In5NAs4 (Imm2)

This crystal was modelled from Ga5NAs4 (Imm2; itself made from GaAs by substitution) by replacing Ga by In.

Method
r2SCAN: meta-GGA DFT (our DFT code), gave the structure
HSE06: hybrid DFT (our DFT code), relaxed for itself
PBEsol: plane-wave DFT (our DFT code), relaxed for itself
PET-OMat-S: machine-learned potential, relaxed for itself

Computing times, on virtual CPUs of a shared AMD EPYC server
Method | k-points | One run
r2SCAN (our DFT code) | 8×8×8 | 2.6 min on 2 CPUs
PBEsol (our DFT code) | 8×8×8 | 3.1 min on 1 CPU
TM (VASP) | 8×8×8 | not given
r2SCAN (our DFT code, second run) | 8×8×8 | 2.6 min on 1 CPU
HSE06 (our DFT code) | 8×8×8 | 2.4 min on 16 CPUs
PET-OMat-S | n/a | under 1 s on 1 CPU
One run is the wall time to compute the 10-atom cell from scratch, at fixed geometry with those k-points, plus any analysis of its bands, orbitals and charges, which differs between methods.

The hardness isn't simulated, but is estimated as 0.151 times the shear modulus, by Teter's empirical rule. In tests on known covalent crystals, that was typically within 20% of the measured hardness, and at times 50% off. It leaves out the hardening of real samples by alloying, dopants and other defects. HSE06 tends to make a metal's bands too wide and its moments too large, so a GGA is often nearer to measurement. The density of states is a broadened average over interpolated bands, and can be 20% or more from the value at the Fermi level itself.

Properties
Property | r2SCAN | HSE06 | PBEsol | PET-OMat-S
Formation energy (eV/atom) | −0.242 | −0.175 | −0.074 | −0.099
Volume per atom (Å³) | 25.36 | 25.31 | 25.07 | 26.35
Bulk modulus (GPa) | n/a | n/a | 63 | 54
Vickers hardness estimate (GPa) | n/a | n/a | 4.2 | 4.0
Density of states at E_F (states/eV per atom) | 0.02 | 0.02 | 0.04 | n/a
Shear modulus (GPa) | n/a | n/a | 28 | 26

It has no band gap in r2SCAN. It has none in HSE06 either.

Stability
At 0 K, r2SCAN finds no imaginary vibration at the zone centre.

Structure
{"space_group": "Imm2 (No. 44)", "abc_angstrom": [4.153, 20.988, 5.82], "angles": [90, 90, 90], "sites": [["N", "2b", 0, 0.5, 0.2447], ["In", "2a", 0, 0, 0.9321], ["In", "4d", 0, 0.4167, 0.0186], ["In", "4d", 0, 0.2011, 0.021], ["As", "4d", 0, 0.0923, 0.2446], ["As", "4d", 0, 0.3078, 0.2524]]}